Relaxed structures: HoCsSe2

In HoCsSe2, a fraction x of the Ho atoms was replaced by Y. Every composition used one cell of 12 atoms with 3 of these sites, and the atoms and the lattice relaxed.

YCsSe2 (R-3m), relaxed in PBEsol:
{"group": "R-3m", "cell": {"a": 4.187, "c": 24.676}, "sites": [["Cs", "3a", 0, 0, 0], ["Se", "6c", 0, 0, 0.2293], ["Y", "3b", 0, 0, 0.5]]}
